Relaxed structures: CdGa2O4

Biaxial strain was applied to CdGa2O4 in the (001) plane. Positive strain is tensile. Indices refer to the conventional cell of the ordered crystal (P-42m). The atoms and the rest of the lattice relaxed, so that the only stress is the imposed one.

CdGa2O4 (P-42m), relaxed in r2SCAN+D4 (our DFT code):
{"group": "P-42m", "cell": {"a": 4.321, "c": 5.214}, "sites": [["Cd", "1a", 0, 0, 0], ["Ga", "2f", 0, 0.5, 0.5], ["O", "4n", 0.2497, 0.2497, 0.3]]}

CdGa2O4 (P-42m), relaxed in mBEEF (VASP):
{"group": "P-42m", "cell": {"a": 4.368, "c": 5.315}, "sites": [["Cd", "1a", 0, 0, 0], ["Ga", "2f", 0, 0.5, 0.5], ["O", "4n", 0.2465, 0.2465, 0.3054]]}

CdGa2O4 (P-42m), -1.2% biaxial strain in the (001) plane, relaxed in r2SCAN (our DFT code):
{"group": "P-42m", "cell": {"a": 4.284, "c": 5.289}, "sites": [["Cd", "1a", 0, 0, 0], ["Ga", "2f", 0, 0.5, 0.5], ["O", "4n", 0.2495, 0.2495, 0.2998]]}

CdGa2O4 (P-42m), -1.2% biaxial strain in the (001) plane, relaxed in PBEsol (our DFT code):
{"group": "P-42m", "cell": {"a": 4.288, "c": 5.265}, "sites": [["Cd", "1a", 0, 0, 0], ["Ga", "2f", 0, 0.5, 0.5], ["O", "4n", 0.2506, 0.2506, 0.2972]]}

CdGa2O4 (P-42m), -1.2% biaxial strain in the (001) plane, relaxed in r2SCAN+D4 (our DFT code):
{"group": "P-42m", "cell": {"a": 4.269, "c": 5.272}, "sites": [["Cd", "1a", 0, 0, 0], ["Ga", "2f", 0, 0.5, 0.5], ["O", "4n", 0.2504, 0.2504, 0.2988]]}

CdGa2O4 (P-42m), -1.2% biaxial strain in the (001) plane, relaxed in mBEEF (VASP):
{"group": "P-42m", "cell": {"a": 4.315, "c": 5.344}, "sites": [["Cd", "1a", 0, 0, 0], ["Ga", "2f", 0, 0.5, 0.5], ["O", "4n", 0.2478, 0.2478, 0.3032]]}

CdGa2O4 (P-42m), +1.2% biaxial strain in the (001) plane, relaxed in r2SCAN (our DFT code):
{"group": "P-42m", "cell": {"a": 4.388, "c": 5.17}, "sites": [["Cd", "1a", 0, 0, 0], ["Ga", "2f", 0, 0.5, 0.5], ["O", "4n", 0.2484, 0.2484, 0.3021]]}

CdGa2O4 (P-42m), +1.2% biaxial strain in the (001) plane, relaxed in PBEsol (our DFT code):
{"group": "P-42m", "cell": {"a": 4.392, "c": 5.145}, "sites": [["Cd", "1a", 0, 0, 0], ["Ga", "2f", 0, 0.5, 0.5], ["O", "4n", 0.2493, 0.2493, 0.2995]]}

CdGa2O4 (P-42m), +1.2% biaxial strain in the (001) plane, relaxed in r2SCAN+D4 (our DFT code):
{"group": "P-42m", "cell": {"a": 4.373, "c": 5.153}, "sites": [["Cd", "1a", 0, 0, 0], ["Ga", "2f", 0, 0.5, 0.5], ["O", "4n", 0.2492, 0.2492, 0.3012]]}

CdGa2O4 (P-42m), +1.2% biaxial strain in the (001) plane, relaxed in mBEEF (VASP):
{"group": "P-42m", "cell": {"a": 4.42, "c": 5.238}, "sites": [["Cd", "1a", 0, 0, 0], ["Ga", "2f", 0, 0.5, 0.5], ["O", "4n", 0.2463, 0.2463, 0.3062]]}

CdGa2O4 (P-42m), +2.4% biaxial strain in the (001) plane, relaxed in r2SCAN (our DFT code):
{"group": "P-42m", "cell": {"a": 4.44, "c": 5.107}, "sites": [["Cd", "1a", 0, 0, 0], ["Ga", "2f", 0, 0.5, 0.5], ["O", "4n", 0.2478, 0.2478, 0.3033]]}

CdGa2O4 (P-42m), +2.4% biaxial strain in the (001) plane, relaxed in PBEsol (our DFT code):
{"group": "P-42m", "cell": {"a": 4.444, "c": 5.082}, "sites": [["Cd", "1a", 0, 0, 0], ["Ga", "2f", 0, 0.5, 0.5], ["O", "4n", 0.2487, 0.2487, 0.3007]]}

CdGa2O4 (P-42m), +2.4% biaxial strain in the (001) plane, relaxed in r2SCAN+D4 (our DFT code):
{"group": "P-42m", "cell": {"a": 4.425, "c": 5.09}, "sites": [["Cd", "1a", 0, 0, 0], ["Ga", "2f", 0, 0.5, 0.5], ["O", "4n", 0.2486, 0.2486, 0.3024]]}

CdGa2O4 (P-42m), +2.4% biaxial strain in the (001) plane, other dimensions held, relaxed in r2SCAN (our DFT code):
{"group": "P-42m", "cell": {"a": 4.44, "c": 5.231}, "sites": [["Cd", "1a", 0, 0, 0], ["Ga", "2f", 0, 0.5, 0.5], ["O", "4n", 0.2455, 0.2455, 0.3055]]}

CdGa2O4 (P-42m), +2.4% biaxial strain in the (001) plane, other dimensions held, relaxed in PBEsol (our DFT code):
{"group": "P-42m", "cell": {"a": 4.444, "c": 5.206}, "sites": [["Cd", "1a", 0, 0, 0], ["Ga", "2f", 0, 0.5, 0.5], ["O", "4n", 0.2463, 0.2463, 0.3029]]}

CdGa2O4 (P-42m), +2.4% biaxial strain in the (001) plane, other dimensions held, relaxed in r2SCAN+D4 (our DFT code):
{"group": "P-42m", "cell": {"a": 4.425, "c": 5.214}, "sites": [["Cd", "1a", 0, 0, 0], ["Ga", "2f", 0, 0.5, 0.5], ["O", "4n", 0.2462, 0.2462, 0.3046]]}

CdGa2O4 (P-42m), +2.4% biaxial strain in the (001) plane, other dimensions held, relaxed in mBEEF (VASP):
{"group": "P-42m", "cell": {"a": 4.473, "c": 5.315}, "sites": [["Cd", "1a", 0, 0, 0], ["Ga", "2f", 0, 0.5, 0.5], ["O", "4n", 0.2437, 0.2437, 0.3097]]}
